Relaxed structures: RbZn2BO3Br2

In RbZn2BO3Br2, every Zn atom was replaced by Mg, Ca or Cd. Each began in the structure of RbZn2BO3Br2, and the atoms and the lattice relaxed within its symmetry.

RbZn2BO3Br2 (R32), relaxed in LDA (CP2K):
{"group": "R32", "cell": {"a": 4.956, "c": 28.195}, "sites": [["B", "3b", 0, 0, 0.5], ["Br", "6c", 0, 0, 0.2748], ["O", "9e", 0, 0.277, 0.5], ["Rb", "3a", 0, 0, 0], ["Zn", "6c", 0, 0, 0.1907]]}

RbMg2BO3Br2 (R32), relaxed in PBEsol (our DFT code):
{"group": "R32", "cell": {"a": 4.99, "c": 29.997}, "sites": [["B", "3b", 0, 0, 0.5], ["Br", "6c", 0, 0, 0.2743], ["Mg", "6c", 0, 0, 0.1907], ["O", "9e", 0, 0.2769, 0.5], ["Rb", "3a", 0, 0, 0]]}

RbMg2BO3Br2 (R32), relaxed in LDA (CP2K):
{"group": "R32", "cell": {"a": 4.965, "c": 29.357}, "sites": [["B", "3b", 0, 0, 0.5], ["Br", "6c", 0, 0, 0.2767], ["Mg", "6c", 0, 0, 0.1914], ["O", "9e", 0, 0.2775, 0.5], ["Rb", "3a", 0, 0, 0]]}

RbCa2BO3Br2 (R32), relaxed in PBEsol (our DFT code):
{"group": "R32", "cell": {"a": 5.224, "c": 33.032}, "sites": [["B", "3b", 0, 0, 0.5], ["Br", "6c", 0, 0, 0.2826], ["Ca", "6c", 0, 0, 0.1982], ["O", "9e", 0, 0.2647, 0.5], ["Rb", "3a", 0, 0, 0]]}

RbCa2BO3Br2 (R32), relaxed in LDA (CP2K):
{"group": "R32", "cell": {"a": 5.179, "c": 32.297}, "sites": [["B", "3b", 0, 0, 0.5], ["Br", "6c", 0, 0, 0.285], ["Ca", "6c", 0, 0, 0.1994], ["O", "9e", 0, 0.266, 0.5], ["Rb", "3a", 0, 0, 0]]}

RbCd2BO3Br2 (R32), relaxed in PBEsol (our DFT code):
{"group": "R32", "cell": {"a": 5.268, "c": 30.08}, "sites": [["B", "3b", 0, 0, 0.5], ["Br", "6c", 0, 0, 0.2816], ["Cd", "6c", 0, 0, 0.1963], ["O", "9e", 0, 0.2619, 0.5], ["Rb", "3a", 0, 0, 0]]}

RbCd2BO3Br2 (R32), relaxed in r2SCAN+D4 (our DFT code):
{"group": "R32", "cell": {"a": 5.262, "c": 30.46}, "sites": [["B", "3b", 0, 0, 0.5], ["Br", "6c", 0, 0, 0.281], ["Cd", "6c", 0, 0, 0.1963], ["O", "9e", 0, 0.2613, 0.5], ["Rb", "3a", 0, 0, 0]]}

RbCd2BO3Br2 (R32), relaxed in LDA (CP2K):
{"group": "R32", "cell": {"a": 5.253, "c": 29.101}, "sites": [["B", "3b", 0, 0, 0.5], ["Br", "6c", 0, 0, 0.2847], ["Cd", "6c", 0, 0, 0.1968], ["O", "9e", 0, 0.2616, 0.5], ["Rb", "3a", 0, 0, 0]]}

RbCd2BO3Br2 (R32), held on the lattice of RbZn2BO3Br2, relaxed in r2SCAN (our DFT code):
{"group": "R32", "cell": {"a": 4.986, "c": 29.465}, "sites": [["B", "3b", 0, 0, 0.5], ["Br", "6c", 0, 0, 0.2874], ["Cd", "6c", 0, 0, 0.2027], ["O", "9e", 0, 0.2725, 0.5], ["Rb", "3a", 0, 0, 0]]}

RbCd2BO3Br2 (R32), held on the lattice of RbZn2BO3Br2, relaxed in PBEsol (our DFT code):
{"group": "R32", "cell": {"a": 4.989, "c": 28.946}, "sites": [["B", "3b", 0, 0, 0.5], ["Br", "6c", 0, 0, 0.2887], ["Cd", "6c", 0, 0, 0.2031], ["O", "9e", 0, 0.2733, 0.5], ["Rb", "3a", 0, 0, 0]]}

RbCd2BO3Br2 (R32), held on the lattice of RbZn2BO3Br2, relaxed in LDA (CP2K):
{"group": "R32", "cell": {"a": 4.956, "c": 28.194}, "sites": [["B", "3b", 0, 0, 0.5], ["Br", "6c", 0, 0, 0.2915], ["Cd", "6c", 0, 0, 0.2039], ["O", "9e", 0, 0.2736, 0.5], ["Rb", "3a", 0, 0, 0]]}
